Crystal record: MnFe2PtCo8 (Pmm2)

This crystal was built from MnFe2PtNi8 (Pmm2; itself made from Ni3Fe by substitution) by replacing Ni by Co.

Our DFT code relaxed the cell in PBEsol, with our DFT code's soft PAW datasets, plane waves to 420 eV, Gaussian smearing of 0.1 eV. That geometry also served for r2SCAN (our DFT code) and LDA (VASP). A copy was also relaxed with the machine-learned potential PET-OMat-S.

Computing times, on virtual CPUs of a shared Intel Xeon (Granite Rapids) server
Method | k-points | One run
PBEsol (our DFT code) | 9×9×3 | 2.6 min on 8 CPUs
LDA (VASP) | 9×9×3 | not given
r2SCAN (our DFT code) | 9×9×3 | 5.1 min on 4 CPUs
PET-OMat-S | n/a | under 1 s on 1 CPU
One run is the wall time to compute the 12-atom cell from scratch, at fixed geometry with those k-points, plus any analysis of its bands, orbitals and charges, which differs between methods.

The density of states is a broadened average over interpolated bands, and can be 20% or more from the value at the Fermi level itself. The formation energy's elemental references include antiferromagnetic fcc Mn. The spins were started parallel, and another order may lie lower.

Property | Method and value
Formation energy (eV/atom) | PBEsol gives 0.015, PET-OMat-S gives −0.013
Spin moment per atom (μB) | PBEsol gives 1.51, r2SCAN gives 1.94, LDA gives 1.09
Volume per atom (Å³) | PBEsol gives 10.94, PET-OMat-S gives 11.50
Bulk modulus (GPa) | PET-OMat-S gives 141
Density of states within 0.4 eV of E_F (states/eV per atom) | PBEsol gives 1.33, r2SCAN gives 0.73, LDA gives 1.60

It has no band gap in PBEsol, and the states at the Fermi level are mainly Co d.

At 0 K, PET-OMat-S finds no imaginary vibration in a supercell of 48 atoms.

The crystal is orthorhombic (Pmm2). Its primitive cell in POSCAR format:
MnFe2PtCo8
1.0
3.53 0 0
0 3.5378 0
0 0 10.5156
Mn Fe Co Pt
1 2 8 1
Direct
0 0 0.6558
0 0 0.0097
0 0 0.3348
0 0.5 0.1719
0.5 0.5 0.0094
0.5 0 0.1718
0 0.5 0.4963
0.5 0.5 0.334
0.5 0 0.4964
0.5 0.5 0.6567
0.5 0 0.8313
0 0.5 0.8318